Relaxed structures from a DFT study of As on B's site in BN (P63/mmc)

They can include metastable forms and reference structures, such as a clean host or a free molecule. Learned potentials proposed many of the starting structures, and made any amorphous part.

A periodic cell (AsB99N100, charge +2), relaxed in r2SCAN+rVV10:
200
Lattice="12.5026 0 0 6.2513 10.8276 0 0 0 13.0573" pbc="T T T"
As 12.508 1.444 0.778
N 1.4 0.634 1.359
N 11.108 0.636 1.361
N 12.504 3.058 1.359
B 2.587 1.452 1.549
N 9.998 2.89 1.545
B 11.204 3.679 1.55
B 7.538 10.025 1.549
B 9.92 1.451 1.552
N 2.511 2.892 1.552
B 3.772 3.618 1.648
B 8.737 3.618 1.641
B 13.805 3.677 1.556
B 6.254 7.918 1.648
N 6.253 9.374 1.551
B 17.471 10.027 1.557
N 3.784 0.717 1.69
N 6.254 0.72 1.713
N 8.723 0.717 1.701
B 5.024 1.448 1.704
B 7.484 1.449 1.71
N 5.008 2.888 1.672
N 7.5 2.889 1.671
B 6.254 3.614 1.675
N 3.757 5.054 1.682
N 6.253 5.052 1.662
N 8.75 5.054 1.67
N 11.243 5.083 1.696
N 13.767 5.08 1.706
B 5.008 5.771 1.682
B 7.498 5.77 1.675
B 9.988 5.788 1.708
B 12.505 5.794 1.712
B 15.02 5.788 1.722
N 5.003 7.213 1.683
N 7.504 7.212 1.674
N 10.006 7.218 1.716
N 12.505 7.224 1.716
N 15.004 7.218 1.732
B 8.76 7.918 1.707
B 11.255 7.94 1.717
B 13.754 7.94 1.727
B 16.251 7.919 1.723
N 8.774 9.357 1.69
N 11.26 9.38 1.706
N 13.75 9.38 1.718
N 16.237 9.359 1.708
B 10.022 10.095 1.7
B 12.505 10.104 1.716
B 14.988 10.095 1.715
N 12.503 1.444 4.85
B 1.252 0.722 4.873
B 3.753 0.722 4.907
B 6.252 0.722 4.925
B 8.752 0.722 4.906
B 11.253 0.722 4.873
N 2.501 1.444 4.877
N 5.002 1.444 4.914
N 7.502 1.444 4.912
N 10.003 1.444 4.874
B 2.502 2.888 4.894
B 5.002 2.888 4.917
B 7.502 2.888 4.915
B 10.002 2.888 4.889
B 12.504 2.888 4.875
N 3.751 3.609 4.906
N 6.252 3.609 4.915
N 8.753 3.609 4.901
N 11.253 3.609 4.876
N 13.753 3.609 4.88
B 3.752 5.053 4.92
B 6.252 5.053 4.92
B 8.752 5.053 4.914
B 11.253 5.054 4.907
B 13.754 5.054 4.911
N 5.002 5.775 4.918
N 7.502 5.775 4.914
N 10.003 5.775 4.913
N 12.503 5.775 4.913
N 15.004 5.775 4.919
B 5.002 7.218 4.918
B 7.503 7.218 4.915
B 10.003 7.219 4.925
B 12.503 7.219 4.931
B 15.004 7.219 4.93
N 6.252 7.941 4.903
N 8.753 7.94 4.912
N 11.253 7.94 4.927
N 13.754 7.94 4.93
N 16.254 7.941 4.917
B 6.252 9.383 4.891
B 8.754 9.383 4.905
B 11.254 9.384 4.929
B 13.753 9.384 4.931
B 16.253 9.383 4.909
N 7.502 10.106 4.874
N 10.003 10.106 4.909
N 12.503 10.106 4.928
N 15.004 10.106 4.911
N 17.504 10.106 4.877
N 1.246 0.721 8.217
N 3.747 0.721 8.185
N 6.248 0.721 8.172
N 8.749 0.721 8.181
N 11.25 0.721 8.213
B 2.499 1.443 8.192
B 4.999 1.443 8.172
B 7.498 1.443 8.17
B 9.997 1.443 8.187
B 12.499 1.442 8.202
N 2.497 2.886 8.195
N 4.998 2.887 8.175
N 7.499 2.886 8.173
N 9.999 2.886 8.191
N 12.499 2.886 8.216
B 3.749 3.609 8.176
B 6.248 3.608 8.168
B 8.747 3.609 8.173
B 11.248 3.609 8.189
B 13.751 3.61 8.192
N 3.748 5.052 8.175
N 6.248 5.052 8.172
N 8.748 5.052 8.173
N 11.249 5.051 8.183
N 13.75 5.051 8.185
B 4.998 5.773 8.168
B 7.498 5.773 8.168
B 9.998 5.774 8.17
B 12.499 5.774 8.175
B 15 5.774 8.172
N 4.998 7.217 8.174
N 7.498 7.217 8.173
N 9.999 7.217 8.171
N 12.499 7.217 8.174
N 15 7.217 8.172
B 6.248 7.937 8.174
B 8.748 7.938 8.171
B 11.249 7.939 8.169
B 13.75 7.939 8.169
B 16.25 7.938 8.17
N 6.248 9.383 8.192
N 8.748 9.383 8.184
N 11.249 9.383 8.174
N 13.75 9.383 8.173
N 16.251 9.383 8.182
B 7.499 10.103 8.191
B 10 10.104 8.176
B 12.5 10.105 8.169
B 15 10.104 8.173
B 17.5 10.103 8.188
B 3.766 0.716 11.404
B 6.25 0.719 11.424
B 8.735 0.716 11.405
N 2.5 1.443 11.425
N 5.001 1.444 11.421
N 7.499 1.444 11.422
N 10 1.443 11.426
B 2.51 2.895 11.417
B 5.004 2.887 11.421
B 7.497 2.887 11.421
B 9.99 2.895 11.418
N 3.748 3.609 11.424
N 6.25 3.609 11.434
N 8.752 3.609 11.423
N 11.252 3.611 11.427
N 13.751 3.611 11.426
B 3.751 5.057 11.422
B 6.25 5.054 11.431
B 8.75 5.057 11.42
B 11.249 5.071 11.403
B 13.753 5.071 11.404
N 4.999 5.776 11.435
N 7.501 5.776 11.433
N 10.001 5.777 11.419
N 12.501 5.778 11.42
N 15.002 5.777 11.422
B 4.997 7.216 11.423
B 7.503 7.216 11.421
B 10.004 7.221 11.422
B 12.501 7.225 11.43
B 14.999 7.221 11.425
N 6.25 7.942 11.425
N 8.752 7.94 11.421
N 11.251 7.941 11.438
N 13.751 7.941 11.439
N 16.251 7.94 11.423
B 6.25 9.372 11.419
B 8.765 9.374 11.406
B 11.257 9.382 11.43
B 13.746 9.382 11.431
B 16.238 9.374 11.406
N 7.502 10.106 11.429
N 10.003 10.105 11.421
N 12.501 10.106 11.439
N 15 10.105 11.421
N 17.501 10.106 11.427
B 1.303 0.691 11.486
B 11.197 0.691 11.486
B 12.502 2.951 11.486
N 12.501 1.444 11.822

A periodic cell (AsB99N100), relaxed in r2SCAN+rVV10:
200
Lattice="12.5026 0 0 6.2513 10.8276 0 0 0 13.0573" pbc="T T T"
As 12.509 1.448 0.867
N 7.498 2.889 1.649
B 6.25 3.612 1.637
N 6.25 5.053 1.623
B 5.002 5.774 1.642
B 7.498 5.774 1.636
N 6.25 0.721 1.668
B 5.013 1.446 1.694
B 7.487 1.446 1.689
N 2.501 2.889 1.707
N 5.003 2.889 1.657
N 9.999 2.889 1.687
B 3.752 3.611 1.669
B 8.748 3.611 1.656
N 3.752 5.055 1.663
N 8.748 5.055 1.651
B 9.992 5.786 1.694
B 12.501 5.79 1.748
B 15.01 5.786 1.705
N 5 7.216 1.657
N 7.501 7.216 1.652
N 10.002 7.22 1.671
N 12.501 7.225 1.687
N 15 7.22 1.681
B 6.25 7.938 1.661
B 8.756 7.929 1.691
B 11.252 7.941 1.678
B 13.75 7.941 1.683
B 16.247 7.928 1.699
N 6.25 9.382 1.692
N 11.257 9.381 1.678
N 13.746 9.382 1.681
B 10.013 10.099 1.737
B 12.501 10.105 1.675
B 14.99 10.099 1.738
N 1.346 0.666 1.81
N 3.781 0.717 1.766
N 8.719 0.717 1.759
N 11.153 0.666 1.789
B 2.544 1.436 1.782
B 9.957 1.436 1.765
N 12.501 3.001 1.807
B 11.236 3.652 1.774
B 13.766 3.653 1.786
N 11.239 5.084 1.769
N 13.763 5.084 1.778
N 8.771 9.36 1.76
N 16.232 9.36 1.766
B 7.529 10.072 1.774
B 17.473 10.072 1.769
B 1.247 0.723 4.908
B 3.75 0.722 4.918
B 6.251 0.722 4.917
B 8.752 0.722 4.915
B 11.254 0.723 4.906
N 2.5 1.444 4.914
N 5.001 1.444 4.917
N 7.501 1.444 4.915
N 10.001 1.444 4.91
N 12.502 1.443 4.92
B 2.5 2.887 4.915
B 5.001 2.887 4.912
B 7.501 2.887 4.909
B 10.002 2.887 4.912
B 12.502 2.884 4.909
N 3.751 3.609 4.913
N 6.251 3.609 4.906
N 8.751 3.609 4.908
N 11.251 3.609 4.913
N 13.753 3.609 4.915
B 3.751 5.052 4.913
B 6.251 5.052 4.905
B 8.751 5.052 4.91
B 11.252 5.052 4.918
B 13.753 5.052 4.92
N 5.001 5.774 4.908
N 7.501 5.774 4.906
N 10.001 5.774 4.917
N 12.502 5.774 4.922
N 15.003 5.774 4.92
B 5.001 7.218 4.911
B 7.501 7.218 4.91
B 10.001 7.218 4.918
B 12.502 7.218 4.921
B 15.003 7.218 4.919
N 6.251 7.939 4.91
N 8.751 7.939 4.916
N 11.251 7.94 4.919
N 13.752 7.94 4.92
N 16.253 7.939 4.917
B 6.251 9.384 4.912
B 8.751 9.384 4.917
B 11.252 9.384 4.92
B 13.753 9.384 4.919
B 16.254 9.384 4.916
N 7.501 10.105 4.912
N 10.001 10.105 4.92
N 12.502 10.105 4.918
N 15.002 10.105 4.919
N 17.503 10.105 4.911
N 1.249 0.72 8.055
N 3.748 0.721 8.118
N 6.249 0.721 8.145
N 8.749 0.721 8.113
N 11.249 0.721 8.052
B 2.498 1.442 8.088
B 4.998 1.443 8.136
B 7.499 1.443 8.134
B 10 1.442 8.082
B 12.5 1.443 8.053
N 2.498 2.887 8.099
N 4.999 2.887 8.141
N 7.5 2.887 8.139
N 10 2.886 8.096
N 12.5 2.888 8.055
B 3.748 3.608 8.128
B 6.249 3.608 8.146
B 8.75 3.608 8.126
B 11.25 3.608 8.087
B 13.75 3.608 8.085
N 3.748 5.051 8.14
N 6.249 5.052 8.149
N 8.749 5.052 8.14
N 11.249 5.052 8.116
N 13.75 5.052 8.116
B 4.998 5.774 8.145
B 7.499 5.774 8.146
B 9.999 5.774 8.135
B 12.5 5.774 8.125
B 15 5.773 8.134
N 4.999 7.217 8.137
N 7.499 7.218 8.139
N 9.999 7.217 8.146
N 12.5 7.218 8.145
N 15.001 7.217 8.143
B 6.248 7.94 8.125
B 8.749 7.939 8.135
B 11.249 7.939 8.147
B 13.751 7.939 8.145
B 16.251 7.939 8.132
N 6.249 9.383 8.095
N 8.75 9.383 8.117
N 11.25 9.383 8.147
N 13.75 9.383 8.143
N 16.251 9.383 8.112
B 7.5 10.105 8.086
B 10 10.105 8.126
B 12.5 10.105 8.146
B 15.001 10.105 8.122
B 17.501 10.105 8.082
N 12.502 1.444 10.927
B 1.245 0.725 11.119
B 11.257 0.725 11.116
B 12.502 2.882 11.118
N 10.007 1.443 11.249
N 11.255 3.606 11.25
N 17.505 10.111 11.249
N 2.495 1.443 11.253
B 2.499 2.887 11.288
B 10.003 2.887 11.285
N 13.749 3.605 11.252
B 6.251 9.385 11.285
N 7.499 10.111 11.25
B 3.746 0.723 11.355
B 6.251 0.722 11.421
B 8.756 0.723 11.351
N 4.998 1.443 11.409
N 7.504 1.443 11.406
B 5 2.887 11.404
B 7.503 2.887 11.402
N 3.748 3.608 11.379
N 6.251 3.609 11.42
N 8.754 3.608 11.376
B 11.254 5.049 11.354
B 13.751 5.049 11.353
B 3.749 5.052 11.404
B 6.251 5.053 11.42
B 8.752 5.052 11.403
N 5 5.775 11.42
N 7.502 5.775 11.42
N 10.003 5.773 11.408
N 12.502 5.773 11.384
N 15.001 5.773 11.408
B 5.001 7.22 11.402
B 7.501 7.22 11.403
B 10.002 7.218 11.423
B 12.502 7.218 11.422
B 15.003 7.218 11.421
N 6.251 7.943 11.376
N 8.75 7.943 11.409
N 11.252 7.94 11.432
N 13.753 7.94 11.43
N 16.254 7.943 11.406
B 8.749 9.387 11.355
B 11.251 9.385 11.423
B 13.754 9.385 11.421
B 16.256 9.387 11.351
N 10 10.107 11.385
N 12.502 10.106 11.431
N 15.005 10.107 11.382

A periodic cell (AsB99N100, charge -2), relaxed in r2SCAN+rVV10:
200
Lattice="12.5026 0 0 6.2513 10.8276 0 0 0 13.0573" pbc="T T T"
N 12.524 3.157 0.515
B 11.298 3.652 1.103
N 10.019 2.902 1.219
B 13.713 3.639 1.187
N 8.728 0.718 1.337
B 9.986 1.441 1.26
N 11.185 0.695 1.391
B 7.493 1.442 1.443
B 8.776 3.605 1.422
N 6.244 0.721 1.533
N 2.455 2.88 1.463
N 7.508 2.886 1.481
B 3.72 3.594 1.543
N 8.761 5.05 1.549
N 11.259 5.052 1.545
N 16.245 9.364 1.475
B 15.002 10.104 1.456
B 17.488 10.105 1.53
N 3.744 0.723 1.631
B 4.991 1.44 1.567
N 4.991 2.884 1.572
B 6.253 3.602 1.561
N 3.748 5.043 1.58
N 6.256 5.047 1.594
N 13.754 5.055 1.571
B 5.002 5.765 1.603
B 7.511 5.769 1.609
B 10.016 5.766 1.608
B 12.507 5.776 1.589
B 14.999 5.765 1.624
N 5.005 7.211 1.619
N 15.005 7.212 1.636
B 13.758 7.939 1.628
B 16.253 7.93 1.585
N 13.754 9.382 1.563
B 12.505 10.105 1.58
B 2.472 1.444 1.714
N 7.506 7.214 1.671
N 10.01 7.213 1.672
N 12.507 7.222 1.662
B 6.254 7.946 1.673
B 8.759 7.935 1.678
B 11.257 7.94 1.665
N 6.247 9.388 1.729
N 8.76 9.375 1.704
N 11.257 9.384 1.653
B 10.003 10.107 1.674
B 7.51 10.104 1.846
N 1.315 0.683 2.094
As 12.228 1.491 2.728
B 11.366 0.739 4.636
N 10.023 1.454 4.748
B 8.783 0.734 4.772
N 7.509 1.445 4.821
B 13.758 9.392 4.835
N 15.007 10.109 4.785
B 6.257 0.727 4.863
N 5.001 1.443 4.931
B 4.997 2.887 4.925
B 7.504 2.886 4.852
B 10.012 2.877 4.907
N 6.247 3.607 4.874
N 8.752 3.608 4.891
B 6.244 5.049 4.895
B 8.749 5.048 4.913
B 3.745 5.053 4.942
N 4.995 5.773 4.908
N 7.496 5.768 4.912
N 9.997 5.774 4.934
B 4.996 7.219 4.924
B 7.495 7.213 4.95
B 9.994 7.218 4.929
B 12.499 7.219 4.92
B 15.002 7.222 4.903
N 11.246 7.942 4.914
N 13.749 7.943 4.883
N 16.251 7.94 4.903
B 11.248 9.388 4.915
B 16.271 9.395 4.856
N 12.5 10.109 4.862
N 17.513 10.092 4.892
B 3.748 0.727 5.03
N 3.748 3.61 4.987
B 11.249 5.044 4.998
B 13.75 5.053 5.035
N 12.499 5.777 4.991
N 14.999 5.777 4.953
N 6.249 7.931 4.975
N 8.744 7.941 4.957
B 6.239 9.383 5.001
B 8.74 9.389 5.02
N 9.997 10.108 4.994
B 2.5 2.892 5.125
N 11.253 3.612 5.083
N 7.497 10.107 5.113
N 2.511 1.448 5.187
B 12.511 2.882 5.217
N 13.761 3.623 5.187
B 1.249 0.731 5.252
N 12.52 1.454 5.354
N 6.254 0.719 8.146
N 8.755 0.719 8.138
B 7.506 1.44 8.133
N 7.504 2.884 8.128
B 6.254 3.606 8.143
N 6.254 5.051 8.139
N 8.755 5.05 8.148
B 7.506 5.772 8.147
N 13.757 9.381 8.137
B 15.008 10.104 8.14
N 3.755 0.719 8.24
N 11.254 0.719 8.246
B 5.003 1.441 8.187
B 10.009 1.44 8.185
N 5.003 2.885 8.175
N 10.005 2.884 8.187
B 3.751 3.606 8.212
B 8.758 3.604 8.15
B 11.258 3.604 8.24
N 3.753 5.051 8.182
N 11.255 5.051 8.215
N 13.755 5.053 8.239
B 5.003 5.773 8.156
B 10.007 5.771 8.181
B 12.505 5.771 8.216
B 15.003 5.773 8.195
N 5.005 7.217 8.155
N 7.506 7.216 8.17
N 10.007 7.216 8.18
N 12.505 7.217 8.181
N 15.006 7.217 8.16
B 6.255 7.941 8.177
B 8.756 7.939 8.192
B 11.256 7.939 8.181
B 13.755 7.938 8.159
B 16.256 7.94 8.153
N 6.255 9.382 8.216
N 8.757 9.382 8.232
N 11.257 9.383 8.181
N 16.257 9.382 8.156
B 7.504 10.106 8.248
B 10.006 10.104 8.22
B 12.508 10.103 8.153
B 17.507 10.109 8.199
N 1.255 0.718 8.299
B 2.501 1.442 8.276
B 12.503 1.443 8.274
N 2.504 2.886 8.269
N 12.505 2.886 8.281
B 13.752 3.606 8.283
N 7.498 1.445 11.325
B 7.502 2.891 11.318
N 6.249 3.611 11.336
N 8.744 3.614 11.293
B 8.748 5.054 11.331
N 9.993 5.779 11.344
N 15.005 5.78 11.348
B 3.739 0.728 11.448
B 6.249 0.725 11.371
B 8.759 0.728 11.354
N 4.998 1.445 11.39
N 10.002 1.445 11.393
B 2.489 2.897 11.429
B 4.997 2.89 11.362
B 10.012 2.898 11.377
N 3.755 3.613 11.352
B 11.245 5.035 11.402
B 13.755 5.036 11.406
B 3.748 5.054 11.356
B 6.247 5.054 11.356
N 4.999 5.778 11.363
N 7.494 5.777 11.36
N 12.499 5.772 11.424
B 4.998 7.221 11.385
B 7.497 7.22 11.402
B 9.996 7.216 11.394
B 12.499 7.208 11.408
B 15.002 7.218 11.366
N 6.248 7.939 11.413
N 8.746 7.942 11.418
N 11.248 7.939 11.414
N 13.749 7.94 11.386
N 16.251 7.942 11.369
B 6.248 9.388 11.435
B 11.247 9.383 11.424
B 13.752 9.384 11.378
B 16.256 9.389 11.373
N 9.999 10.106 11.449
N 12.499 10.106 11.393
N 15 10.107 11.355
N 17.503 10.104 11.404
B 1.227 0.734 11.524
B 11.272 0.734 11.478
N 2.498 1.444 11.487
N 11.234 3.616 11.464
N 13.772 3.617 11.466
B 8.744 9.388 11.451
N 7.498 10.104 11.464
N 12.5 1.435 11.596
B 12.506 2.915 11.994

A periodic cell (AsB99N100, charge -1, atomic moments summing to 0.4 μB), relaxed in r2SCAN+rVV10:
200
Lattice="12.5026 0 0 6.2513 10.8276 0 0 0 13.0573" pbc="T T T"
As 12.507 1.411 0.76
B 6.252 3.609 1.642
N 6.252 5.052 1.632
B 5.002 5.774 1.648
B 7.503 5.774 1.641
N 3.782 0.717 1.734
N 6.252 0.72 1.659
B 5.012 1.444 1.68
B 7.491 1.444 1.686
N 2.502 2.896 1.734
N 5.003 2.889 1.658
N 7.5 2.889 1.657
N 10.001 2.893 1.738
B 3.746 3.61 1.682
B 8.757 3.609 1.68
N 3.753 5.056 1.671
N 8.751 5.055 1.662
B 9.999 5.783 1.693
B 12.502 5.787 1.741
B 15.007 5.783 1.704
N 5 7.214 1.664
N 7.503 7.214 1.652
N 10.005 7.22 1.664
N 12.502 7.228 1.68
N 15.001 7.22 1.679
B 6.251 7.942 1.669
B 8.757 7.93 1.677
B 11.253 7.942 1.666
B 13.751 7.941 1.676
B 16.249 7.93 1.698
N 6.25 9.377 1.7
N 8.771 9.361 1.727
N 11.258 9.382 1.66
N 13.747 9.382 1.674
B 7.525 10.084 1.731
B 10.012 10.102 1.705
B 12.502 10.105 1.662
B 14.993 10.102 1.727
N 1.348 0.672 1.767
N 8.719 0.716 1.75
N 11.157 0.676 1.789
B 2.535 1.44 1.759
B 9.969 1.438 1.78
B 11.255 3.64 1.825
B 13.748 3.64 1.825
N 11.244 5.083 1.77
N 13.762 5.083 1.779
N 16.235 9.361 1.76
B 17.478 10.087 1.754
N 12.501 2.977 1.887
B 1.246 0.724 4.898
B 3.748 0.724 4.908
B 6.25 0.723 4.911
B 8.752 0.723 4.914
B 11.255 0.724 4.901
N 2.5 1.444 4.913
N 5 1.445 4.913
N 7.5 1.445 4.917
N 10 1.444 4.92
N 12.502 1.444 4.923
B 2.498 2.887 4.915
B 5 2.888 4.91
B 7.501 2.888 4.911
B 10.002 2.887 4.919
B 12.501 2.884 4.908
N 3.75 3.61 4.917
N 6.25 3.61 4.91
N 8.75 3.61 4.918
N 11.25 3.61 4.931
N 13.753 3.61 4.928
B 3.75 5.053 4.913
B 6.25 5.053 4.906
B 8.751 5.053 4.912
B 11.251 5.051 4.921
B 13.752 5.051 4.921
N 5 5.775 4.91
N 7.5 5.775 4.909
N 10 5.775 4.92
N 12.501 5.775 4.925
N 15.003 5.775 4.922
B 5.001 7.219 4.908
B 7.5 7.219 4.905
B 10.001 7.218 4.912
B 12.501 7.218 4.915
B 15.003 7.218 4.915
N 6.25 7.94 4.908
N 8.751 7.94 4.91
N 11.251 7.941 4.914
N 13.752 7.94 4.917
N 16.253 7.94 4.915
B 6.25 9.386 4.901
B 8.749 9.385 4.904
B 11.251 9.385 4.909
B 13.753 9.385 4.913
B 16.254 9.385 4.909
N 7.5 10.106 4.903
N 10.001 10.106 4.911
N 12.501 10.106 4.913
N 15.002 10.106 4.918
N 17.503 10.106 4.909
N 1.251 0.719 8.057
N 3.751 0.719 8.119
N 6.251 0.719 8.149
N 8.751 0.719 8.12
N 11.251 0.719 8.057
B 2.499 1.44 8.092
B 5 1.44 8.14
B 7.502 1.44 8.142
B 10.003 1.44 8.093
B 12.502 1.442 8.067
N 2.5 2.884 8.105
N 5.001 2.884 8.146
N 7.502 2.884 8.148
N 10.002 2.884 8.109
N 12.502 2.886 8.065
B 3.749 3.605 8.134
B 8.753 3.606 8.138
B 11.253 3.606 8.101
B 13.751 3.606 8.097
N 3.75 5.05 8.143
N 8.751 5.05 8.148
N 11.251 5.051 8.125
N 13.752 5.051 8.121
B 5 5.772 8.147
B 10.002 5.772 8.143
B 12.501 5.772 8.131
B 15.001 5.771 8.139
N 5.001 7.215 8.136
N 7.501 7.216 8.138
N 10.002 7.216 8.148
N 12.502 7.216 8.147
N 15.003 7.215 8.144
B 6.251 7.939 8.123
B 8.751 7.938 8.135
B 11.252 7.937 8.149
B 13.752 7.937 8.147
B 16.253 7.938 8.132
N 6.251 9.381 8.091
N 8.752 9.381 8.112
N 11.252 9.381 8.146
N 13.752 9.381 8.145
N 16.253 9.381 8.111
B 7.502 10.104 8.085
B 10.002 10.103 8.126
B 12.502 10.103 8.148
B 15.003 10.103 8.125
B 17.503 10.104 8.084
B 6.251 3.606 8.153
N 6.251 5.05 8.153
B 7.501 5.772 8.15
N 12.503 1.443 10.924
B 1.239 0.721 11.124
B 11.269 0.719 11.149
B 12.507 2.869 11.202
N 7.502 10.102 11.213
N 17.504 10.098 11.216
N 2.492 1.442 11.265
N 10.014 1.441 11.295
B 2.498 2.889 11.302
B 10.009 2.886 11.329
N 11.255 3.608 11.289
N 13.756 3.611 11.263
B 6.251 9.38 11.259
B 8.747 9.385 11.336
B 16.26 9.384 11.337
B 3.743 0.724 11.362
B 6.252 0.723 11.432
B 8.762 0.723 11.378
N 4.998 1.443 11.414
N 7.506 1.443 11.424
B 5 2.887 11.413
B 7.505 2.887 11.422
N 3.75 3.608 11.383
N 6.253 3.608 11.429
N 8.755 3.607 11.4
B 11.255 5.045 11.375
B 13.754 5.047 11.36
B 3.751 5.052 11.409
B 6.253 5.052 11.427
B 8.755 5.051 11.42
N 5.002 5.773 11.421
N 7.503 5.773 11.425
N 10.004 5.773 11.421
N 12.504 5.774 11.393
N 15.004 5.774 11.408
B 5.002 7.217 11.398
B 7.502 7.217 11.399
B 10.002 7.217 11.428
B 12.504 7.216 11.429
B 15.005 7.218 11.422
N 6.252 7.938 11.361
N 8.751 7.941 11.4
N 11.252 7.941 11.434
N 13.754 7.941 11.431
N 16.255 7.94 11.398
B 11.251 9.386 11.426
B 13.756 9.386 11.427
N 10 10.107 11.38
N 12.503 10.107 11.436
N 15.007 10.106 11.386

A periodic cell (AsB99N100, charge +1, atomic moments summing to 0.7 μB), relaxed in r2SCAN+rVV10:
200
Lattice="12.5026 0 0 6.2513 10.8276 0 0 0 13.0573" pbc="T T T"
As 12.507 1.448 0.862
N 1.365 0.655 1.649
N 11.134 0.655 1.632
N 2.505 2.892 1.644
N 7.497 2.89 1.648
N 9.995 2.891 1.628
B 6.25 3.614 1.641
B 8.738 3.617 1.641
N 6.25 5.053 1.628
N 8.746 5.056 1.649
B 5.004 5.773 1.647
B 7.496 5.773 1.64
N 7.5 7.214 1.649
B 6.25 7.927 1.644
N 6.25 9.378 1.631
N 3.783 0.717 1.725
N 6.25 0.721 1.676
N 8.717 0.718 1.725
B 2.567 1.446 1.686
B 5.018 1.449 1.687
B 7.482 1.449 1.685
B 9.933 1.446 1.674
N 5.004 2.89 1.654
N 12.501 3.024 1.651
B 3.762 3.617 1.652
B 11.215 3.668 1.683
B 13.787 3.668 1.694
N 3.753 5.056 1.661
N 11.238 5.086 1.732
N 13.764 5.085 1.743
B 9.987 5.789 1.689
B 12.501 5.793 1.725
B 15.015 5.789 1.701
N 5 7.215 1.657
N 10.002 7.22 1.678
N 12.501 7.225 1.69
N 15.001 7.22 1.691
B 8.756 7.923 1.683
B 11.252 7.941 1.683
B 13.751 7.941 1.691
B 16.247 7.923 1.696
N 8.772 9.358 1.719
N 11.257 9.381 1.678
N 13.746 9.382 1.686
N 16.232 9.359 1.733
B 7.532 10.047 1.678
B 17.47 10.047 1.678
B 10.017 10.097 1.71
B 12.501 10.106 1.681
B 14.986 10.098 1.718
B 1.25 0.722 4.897
B 3.752 0.722 4.91
B 6.251 0.722 4.916
B 8.751 0.722 4.91
B 11.253 0.722 4.897
N 2.5 1.444 4.896
N 5.001 1.444 4.91
N 7.501 1.444 4.909
N 10.002 1.444 4.894
N 12.502 1.444 4.893
B 2.501 2.888 4.905
B 5.001 2.888 4.91
B 7.501 2.888 4.908
B 10.002 2.888 4.902
B 12.503 2.887 4.899
N 3.751 3.609 4.905
N 6.251 3.609 4.905
N 8.752 3.609 4.902
N 11.252 3.609 4.897
N 13.753 3.609 4.899
B 3.751 5.053 4.912
B 6.251 5.053 4.907
B 8.752 5.053 4.909
B 11.252 5.054 4.912
B 13.753 5.054 4.914
N 5.001 5.775 4.907
N 7.502 5.775 4.904
N 10.002 5.775 4.911
N 12.502 5.775 4.915
N 15.003 5.775 4.915
B 5.001 7.218 4.911
B 7.502 7.218 4.909
B 10.002 7.219 4.917
B 12.503 7.219 4.922
B 15.003 7.219 4.92
N 6.251 7.94 4.903
N 8.752 7.94 4.909
N 11.252 7.94 4.917
N 13.753 7.94 4.919
N 16.253 7.94 4.913
B 6.251 9.383 4.902
B 8.752 9.384 4.909
B 11.253 9.384 4.919
B 13.753 9.384 4.92
B 16.253 9.384 4.911
N 7.501 10.106 4.894
N 10.002 10.106 4.911
N 12.502 10.106 4.916
N 15.003 10.106 4.912
N 17.504 10.106 4.895
N 1.251 0.722 8.108
N 3.751 0.722 8.133
N 6.251 0.722 8.15
N 8.752 0.722 8.132
N 11.252 0.722 8.107
B 2.502 1.444 8.116
B 5.002 1.444 8.142
B 7.501 1.444 8.142
B 10.001 1.444 8.115
B 12.502 1.444 8.1
N 2.501 2.888 8.122
N 5.001 2.888 8.146
N 7.501 2.888 8.145
N 10.002 2.888 8.121
N 12.502 2.888 8.108
B 3.752 3.61 8.138
B 6.251 3.61 8.149
B 8.751 3.61 8.136
B 11.251 3.61 8.116
B 13.754 3.61 8.117
N 3.751 5.053 8.147
N 8.752 5.053 8.146
N 11.252 5.053 8.133
N 13.753 5.053 8.134
B 5.001 5.775 8.15
B 7.501 5.775 8.149
B 10.001 5.775 8.142
B 12.502 5.775 8.138
B 15.003 5.775 8.143
N 5.001 7.218 8.146
N 7.502 7.218 8.146
N 10.002 7.218 8.15
B 6.251 7.939 8.137
B 8.752 7.94 8.142
B 16.253 7.94 8.143
N 6.251 9.384 8.121
N 8.752 9.384 8.133
N 16.253 9.384 8.133
B 7.502 10.104 8.116
B 10.002 10.105 8.137
B 15.002 10.105 8.138
B 17.503 10.104 8.116
N 6.251 5.053 8.153
N 12.503 7.218 8.152
N 15.003 7.218 8.151
B 11.252 7.94 8.151
B 13.753 7.94 8.152
N 11.252 9.384 8.152
N 13.753 9.384 8.152
B 12.502 10.106 8.151
N 12.502 1.444 11.13
B 1.264 0.714 11.204
B 11.238 0.714 11.202
B 12.502 2.904 11.203
N 2.5 1.443 11.297
N 10.002 1.443 11.295
B 2.503 2.889 11.316
B 9.998 2.889 11.313
N 11.253 3.61 11.295
N 13.751 3.61 11.298
B 6.251 9.38 11.315
N 7.502 10.107 11.297
N 17.502 10.107 11.296
B 3.755 0.72 11.368
B 6.251 0.721 11.421
B 8.748 0.72 11.367
N 5 1.443 11.412
N 7.502 1.443 11.411
B 5.001 2.887 11.405
B 7.501 2.887 11.403
N 3.749 3.608 11.389
N 6.251 3.609 11.421
N 8.753 3.608 11.386
B 3.75 5.054 11.407
B 6.251 5.053 11.418
B 8.752 5.054 11.403
B 11.252 5.058 11.367
B 13.753 5.058 11.369
N 5 5.775 11.423
N 7.502 5.775 11.42
N 10.003 5.775 11.411
N 12.502 5.775 11.398
N 15.002 5.775 11.415
B 5 7.218 11.406
B 7.502 7.218 11.405
B 10.003 7.219 11.421
B 12.502 7.22 11.425
B 15.002 7.219 11.424
N 6.251 7.942 11.388
N 8.752 7.941 11.412
N 11.252 7.941 11.434
N 13.752 7.941 11.436
N 16.253 7.941 11.415
B 8.755 9.382 11.368
B 11.253 9.383 11.425
B 13.751 9.383 11.425
B 16.249 9.382 11.368
N 10.002 10.106 11.397
N 12.502 10.106 11.434
N 15.003 10.106 11.398
